Relaxed structures: Cd2SSe

In Cd2SSe, one Cd atom in 18 (next to 3 S and 1 Se) was replaced by Zn or In. All runs used one cell of 36 atoms, in which the atoms and the lattice relaxed.

Zn substituting for Cd (next to 3 S and 1 Se) in Cd2SSe (P3m1), 1 in 18, relaxed in PBEsol (VASP):
{"group": "R3m", "cell": {"a": 12.581, "c": 20.588}, "sites": [["Cd", "3a", 0, 0, 0.4961], ["Cd", "3a", 0, 0, 0.8289], ["Cd", "9b", 0.1096, 0.2193, 0.336], ["Cd", "9b", 0.1097, 0.2193, 0.0065], ["Cd", "9b", 0.1108, 0.5554, 0.3367], ["Cd", "18c", 0.0002, 0.3308, 0.1634], ["S", "9b", 0.1041, 0.2082, 0.1293], ["S", "9b", 0.1105, 0.5553, 0.1256], ["S", "9b", 0.1106, 0.5553, 0.4591], ["Se", "3a", 0, 0, 0.2839], ["Se", "3a", 0, 0, 0.6239], ["Se", "3a", 0, 0, 0.9566], ["Se", "18c", 0.0004, 0.335, 0.6249], ["Zn", "3a", 0, 0, 0.1634]]}

In substituting for Cd (next to 3 S and 1 Se) in Cd2SSe (P3m1), 1 in 18, relaxed in PBEsol (VASP):
{"group": "R3m", "cell": {"a": 12.696, "c": 20.694}, "sites": [["Cd", "3a", 0, 0, 0.4966], ["Cd", "3a", 0, 0, 0.8293], ["Cd", "9b", 0.1087, 0.5543, 0.0039], ["Cd", "9b", 0.1109, 0.2218, 0.6706], ["Cd", "9b", 0.111, 0.222, 0.0034], ["Cd", "18c", 0.0028, 0.3346, 0.4967], ["In", "3a", 0, 0, 0.163], ["S", "9b", 0.1108, 0.2215, 0.4593], ["S", "9b", 0.111, 0.222, 0.7929], ["S", "9b", 0.111, 0.5555, 0.7935], ["Se", "3a", 0, 0, 0.2913], ["Se", "3a", 0, 0, 0.6245], ["Se", "3a", 0, 0, 0.9578], ["Se", "18c", 0.0004, 0.3336, 0.6247]]}
